Computed properties of U2Fe3Al (P63/mmc)

U2Fe3Al was built from U2Co3Al (P63/mmc) by replacing Co by Fe.

Our DFT code relaxed the cell in PBEsol, with our DFT code's soft PAW datasets, plane waves to 420 eV, Gaussian smearing of 0.1 eV. A copy was also relaxed with the machine-learned potential SevenNet-0.

Computing times, on virtual CPUs of a shared AMD EPYC server
Method | k-points | One run
PBEsol (our DFT code) | 8×8×4 | 1.8 min on 2 CPUs
OFR2 (VASP) | 8×8×4 | not given
r2SCAN (our DFT code) | 8×8×4 | 1.9 min on 2 CPUs
SevenNet-0 | n/a | under 1 s on 1 CPU
One run is the wall time to compute the 12-atom cell from scratch, at fixed geometry with those k-points, plus any analysis of its bands, orbitals and charges, which differs between methods.

A machine-learned potential finds that this structure, once disturbed, distorts and gains at least 94 meV per atom. Several 5f metals to which DFT gives moments, such as δ-Pu and UAl2, really have no magnetic order. Spin-orbit coupling is strong in a 5f shell, and a method leaves it out unless its name or settings say otherwise. PBEsol: Without a Hubbard U, the 5f levels lie too near the Fermi level, and PBEsol's volumes for magnetic 5f compounds are typically 4 to 5% below the measured ones. The spins were started parallel, and another order may lie lower.

data_U2Fe3Al
_symmetry_space_group_name_H-M 'P63/mmc'
_symmetry_Int_Tables_number 194
_cell_length_a 5.022
_cell_length_b 5.022
_cell_length_c 7.793
_cell_angle_alpha 90
_cell_angle_beta 90
_cell_angle_gamma 120
loop_
_atom_site_label
_atom_site_fract_x
_atom_site_fract_y
_atom_site_fract_z
Al1 0 0 0
Fe1 0.3407 0.1704 0.25
U1 0.3333 0.6667 0.0787

At 0 K, PBEsol finds it unstable, with imaginary vibration at the zone centre (down to 66i cm⁻¹).

Property | Method and value
Formation energy (eV/atom) | SevenNet-0 gives −0.303
Volume per atom (Å³) | SevenNet-0 gives 15.35
Bulk modulus (GPa) | SevenNet-0 gives 90

The hybrid HSE06 in our DFT code has no result, as its electronic state failed the program's own checks.